MgSn5Te6 (C2/m)

The starting structure is a calculated one from the Alexandria database (agm006137141).

We optimised the atoms and lattice with plane-wave HSE06 in VASP, keeping the symmetry. We then ran r2SCAN+rVV10 (VASP) on the result. For comparison we relaxed it with r2SCAN (VASP) and the machine-learned potential MACE-MPA-0.

Computing times, on virtual CPUs of a shared Intel Xeon server
Method | k-points | One run
HSE06 (VASP) | 3×3×3 | 12 min on 16 CPUs
r2SCAN (VASP) | 4×4×4 | 3.2 min on 4 CPUs
r2SCAN+rVV10 (VASP) | 4×4×4 | 11 min on 2 CPUs
MACE-MPA-0 | n/a | under 1 s on 1 CPU
One run is the wall time to compute the 12-atom cell from scratch, at fixed geometry with those k-points, plus any analysis of its bands, orbitals and charges, which differs between methods. Semilocal runs correct the energies, forces and stresses of HSE06 (VASP) for a coarse k-mesh, and a single run's time leaves them out.

Spin-orbit coupling is left out of the properties listed below, though the crystal holds Te. The HSE06 k-mesh is coarse, which can put its gap about 0.05 eV off.

data_MgSn5Te6
_symmetry_space_group_name_H-M 'C2/m'
_symmetry_Int_Tables_number 12
_cell_length_a 7.707
_cell_length_b 13.348
_cell_length_c 7.723
_cell_angle_alpha 90
_cell_angle_beta 109.49
_cell_angle_gamma 90
loop_
_atom_site_label
_atom_site_fract_x
_atom_site_fract_y
_atom_site_fract_z
Mg1 0 0 0
Sn1 0 0.5 0.5
Sn2 0 0.3318 0
Sn3 0 0.165 0.5
Te1 0.2399 0 0.7562
Te2 0.2406 0.1599 0.2409

Mg has 6 Te at 3.03 to 3.05 Å; Sn has 6 Te at 3.12 to 3.28 Å.

Property | Method and value
Band gap (eV) | HSE06 gives 0.43, r2SCAN gives 0.30, r2SCAN+rVV10 gives 0.26
Formation energy (eV/atom) | HSE06 gives −0.375, r2SCAN gives −0.370, MACE-MPA-0 gives −0.389
Volume per atom (Å³) | HSE06 gives 31.20, r2SCAN gives 31.47, MACE-MPA-0 gives 31.87
Bulk modulus (GPa) | MACE-MPA-0 gives 36
Harmonic-mean electron mass (m_e) | r2SCAN gives 0.221
Harmonic-mean hole mass (m_e) | r2SCAN gives 0.10

In HSE06 the gap is indirect.

At 0 K, MACE-MPA-0 finds no imaginary vibration at the zone centre.